Relaxed structures: TiNi5As

One point defect at a time was put into TiNi5As: Ti vacancy; As-on-Ni antisite (10-fold site). The perfect cell has 28 atoms. Its lattice was held, and the atoms relaxed.

A neutral Ti vacancy in TiNi5As (P4/mmm), 28-atom cell, relaxed in r2SCAN:
{"group": "I4/mmm", "cell": {"a": 7.234, "c": 13.083}, "sites": [["As", "8f", 0.25, 0.25, 0.25], ["Ni", "8h", 0.2475, 0.2475, 0], ["Ni", "16n", 0, 0.2454, 0.1331], ["Ni", "16n", 0, 0.251, 0.3643], ["Ti", "2b", 0, 0, 0.5], ["Ti", "4c", 0, 0.5, 0]]}

A neutral Ti vacancy in TiNi5As (P4/mmm), 28-atom cell, relaxed in PBEsol:
{"group": "I4/mmm", "cell": {"a": 7.208, "c": 13.017}, "sites": [["As", "8f", 0.25, 0.25, 0.25], ["Ni", "8h", 0.2476, 0.2476, 0], ["Ni", "16n", 0, 0.2453, 0.1334], ["Ni", "16n", 0, 0.251, 0.3641], ["Ti", "2b", 0, 0, 0.5], ["Ti", "4c", 0, 0.5, 0]]}

A neutral As-on-Ni antisite (10-fold site) in TiNi5As (P4/mmm), 28-atom cell, relaxed in r2SCAN:
28
Lattice="0 7.2339 0 -7.2339 0 0 3.6169 3.6169 6.5414" pbc="T T T"
Ti -3.617 0.036 0.034
Ti -3.617 3.581 0.034
Ni -5.399 5.425 0.039
Ni -1.835 5.425 0.039
As 0 1.808 1.476
Ni -3.617 1.808 1.827
Ni -5.45 3.601 1.789
Ni -1.783 3.601 1.789
Ni -3.617 5.425 1.797
Ni 0 5.425 1.786
Ni -5.45 7.25 1.789
Ni -1.783 7.25 1.789
As -5.42 5.425 3.265
As -1.814 5.425 3.265
As -1.811 9.042 3.371
As 1.811 9.042 3.371
Ni -3.617 5.425 4.742
Ni 0 5.425 4.733
Ni -1.787 3.622 4.775
Ni 1.787 3.622 4.775
Ni -1.787 7.229 4.775
Ni 1.787 7.229 4.775
Ni -3.617 9.042 4.758
Ni 0 9.042 4.904
Ni -1.773 5.425 6.478
Ni 1.773 5.425 6.478
Ti -3.617 7.366 6.464
Ti -3.617 10.718 6.464

A neutral As-on-Ni antisite (10-fold site) in TiNi5As (P4/mmm), 28-atom cell, relaxed in PBEsol:
28
Lattice="0 7.2077 0 -7.2077 0 0 3.6039 3.6039 6.5087" pbc="T T T"
Ti -3.604 0.035 0.033
Ti -3.604 3.569 0.033
Ni -5.383 5.406 0.038
Ni -1.825 5.406 0.038
As 0 1.802 1.48
Ni -3.604 1.802 1.823
Ni -5.429 3.589 1.781
Ni -1.778 3.589 1.781
Ni -3.604 5.406 1.788
Ni 0 5.406 1.78
Ni -5.429 7.222 1.781
Ni -1.778 7.222 1.781
As -5.401 5.406 3.249
As -1.807 5.406 3.249
As -1.795 9.01 3.347
As 1.795 9.01 3.347
Ni -1.78 3.609 4.749
Ni 1.78 3.609 4.749
Ni -3.604 5.406 4.72
Ni 0 5.406 4.707
Ni -1.78 7.203 4.749
Ni 1.78 7.203 4.749
Ni -3.604 9.01 4.729
Ni 0 9.01 4.88
Ni -1.767 5.406 6.449
Ni 1.767 5.406 6.449
Ti -3.604 7.337 6.432
Ti -3.604 10.682 6.432
